Crystal record: Ba2NiO4 (I4/mmm)

The starting structure is a calculated one from the Alexandria database (agm002173593).

We optimised the atoms and lattice with plane-wave r2SCAN in our DFT code, keeping the symmetry. For comparison we relaxed it with PBEsol (our DFT code), the machine-learned potential SevenNet-0 and the hybrid HSE06 (our DFT code).

Computing times, on virtual CPUs of a shared AMD EPYC server
Method | k-points | One run
r2SCAN (our DFT code) | 10×10×10 | 75 s on 1 CPU
r2SCAN (VASP) | 10×10×10 | not given
PBEsol (our DFT code) | 10×10×10 | 61 s on 1 CPU
v2-sregTM (VASP) | 10×10×10 | not given
r2SCAN (our DFT code, second run) | 10×10×10 | 35 s on 1 CPU
HSE06 (our DFT code) | 10×10×10 | 40 s on 12 CPUs
SevenNet-0 | n/a | under 1 s on 1 CPU
PBEsol+DMFT (w2dynamics) | 10×10×10 | not given
One run is the wall time to compute the 7-atom cell from scratch, at fixed geometry with those k-points, plus any analysis of its bands, orbitals and charges, which differs between methods. DMFT's k-points and times are for primitive cells, which can have fewer atoms, and one run covers its bands and all the iterations of its loop.

The properties listed below are for a state with no moment on Ni. HSE06 tends to make a metal's bands too wide and its moments too large, so a GGA is often nearer to measurement. The density of states is a broadened average over interpolated bands, and can be 20% or more from the value at the Fermi level itself.

The crystal is tetragonal (I4/mmm). Its primitive cell in extended XYZ format, in Å:
7
Lattice="-3.9455 0 0 0 -3.9455 0 -1.9728 -1.9728 6.5189" pbc="T T T"
O 0 -1.973 0
O -1.973 0 0
O -3.946 -3.946 1.889
O -1.973 -1.973 4.63
Ni 0 0 0
Ba -3.946 -3.946 4.676
Ba -1.973 -1.973 1.843

Formation energy (eV/atom): r2SCAN gives −2.080, PBEsol gives −1.946, HSE06 gives −1.838
Bulk modulus (GPa): PBEsol gives 103, SevenNet-0 gives 62, HSE06 gives 100
Density of states within 0.4 eV of E_F (states/eV per atom): r2SCAN gives 0.93, PBEsol gives 0.99, HSE06 gives 0.38
Shear modulus (GPa): PBEsol gives 48, SevenNet-0 gives 30, HSE06 gives 55

At 0 K, PBEsol finds no imaginary vibration at the zone centre, though HSE06 finds it unstable, with imaginary vibration at the zone centre (down to 489i cm⁻¹).